Relaxed structures: InGa3TeSe3

Hydrostatic pressure was applied to InGa3TeSe3. The atoms and the lattice relaxed at each pressure.

InGa3TeSe3 (P3m1), at 1.5 GPa, relaxed in PBE+D3(BJ):
{"group": "P3m1", "cell": {"a": 3.857, "c": 16.006}, "sites": [["Ga", "1b", "1/3", "2/3", 0.8443], ["Ga", "1c", "2/3", "1/3", 0.1687], ["Ga", "1c", "2/3", "1/3", 0.3206], ["In", "1b", "1/3", "2/3", 0.6823], ["Se", "1b", "1/3", "2/3", 0.0986], ["Se", "1b", "1/3", "2/3", 0.3911], ["Se", "1c", "2/3", "1/3", 0.9148], ["Te", "1c", "2/3", "1/3", 0.5796]]}

InGa3TeSe3 (P3m1), at 3 GPa, relaxed in PBE+D3(BJ):
{"group": "P3m1", "cell": {"a": 3.81, "c": 15.797}, "sites": [["Ga", "1b", "1/3", "2/3", 0.8456], ["Ga", "1c", "2/3", "1/3", 0.1679], ["Ga", "1c", "2/3", "1/3", 0.3208], ["In", "1b", "1/3", "2/3", 0.6825], ["Se", "1b", "1/3", "2/3", 0.096], ["Se", "1b", "1/3", "2/3", 0.3931], ["Se", "1c", "2/3", "1/3", 0.9176], ["Te", "1c", "2/3", "1/3", 0.5765]]}

InGa3TeSe3 (P3m1), at 6 GPa, relaxed in PBE+D3(BJ):
{"group": "P3m1", "cell": {"a": 3.744, "c": 15.498}, "sites": [["Ga", "1b", "1/3", "2/3", 0.8464], ["Ga", "1c", "2/3", "1/3", 0.1672], ["Ga", "1c", "2/3", "1/3", 0.3213], ["In", "1b", "1/3", "2/3", 0.6823], ["Se", "1b", "1/3", "2/3", 0.0931], ["Se", "1b", "1/3", "2/3", 0.3959], ["Se", "1c", "2/3", "1/3", 0.9206], ["Te", "1c", "2/3", "1/3", 0.5732]]}
